Monoclinic NbRuMo6N8 from first principles

NbRuMo6N8 was modelled from NbWMo6N8 (P2/m; itself made from MoN by substitution) by replacing W by Ru.

We optimised the atoms and lattice with plane-wave PBE in our DFT code, keeping the symmetry. For comparison we relaxed it with the machine-learned potential PET-OMat-S and r2SCAN (our DFT code).

Computing times, on virtual CPUs of a shared Intel Xeon (Granite Rapids) server
Method | k-points | One run
PBE (our DFT code) | 6×6×6 | 3.6 min on 1 CPU
r2SCAN (our DFT code) | 6×6×6 | 2 min on 6 CPUs
PET-OMat-S | n/a | under 1 s on 1 CPU
One run is the wall time to compute the 16-atom cell from scratch, at fixed geometry with those k-points, plus any analysis of its bands, orbitals and charges, which differs between methods.

The density of states is a broadened average over interpolated bands, and can be 20% or more from the value at the Fermi level itself.

data_NbRuMo6N8
_symmetry_space_group_name_H-M 'P2/m'
_symmetry_Int_Tables_number 10
_cell_length_a 4.974
_cell_length_b 5.76
_cell_length_c 5.672
_cell_angle_alpha 90
_cell_angle_beta 90.01
_cell_angle_gamma 90
loop_
_atom_site_label
_atom_site_fract_x
_atom_site_fract_y
_atom_site_fract_z
N1 0.1618 0.5 0.2596
N2 0.6703 0.2477 0.248
N3 0.1654 0 0.241
Nb1 0.5 0 0.5
Mo1 0 0.2674 0
Mo2 0 0.2321 0.5
Mo3 0.5 0.5 0
Mo4 0.5 0 0
Ru1 0.5 0.5 0.5

At 0 K, PBE finds it unstable, with imaginary vibration at the zone centre (down to 174i cm⁻¹).

Formation energy (eV/atom): PBE gives −0.355, PET-OMat-S gives −0.424, r2SCAN gives −0.469
Volume per atom (Å³): PBE gives 10.16, PET-OMat-S gives 10.15, r2SCAN gives 10.06
Bulk modulus (GPa): PET-OMat-S gives 323
Density of states within 0.4 eV of E_F (states/eV per atom): PBE gives 0.49, r2SCAN gives 0.43

It has no band gap in PBE, and the states at the Fermi level are mainly Mo d. Local-orbital PBEsol in the program SIESTA disagrees on the formation energy, giving −0.815 eV/atom.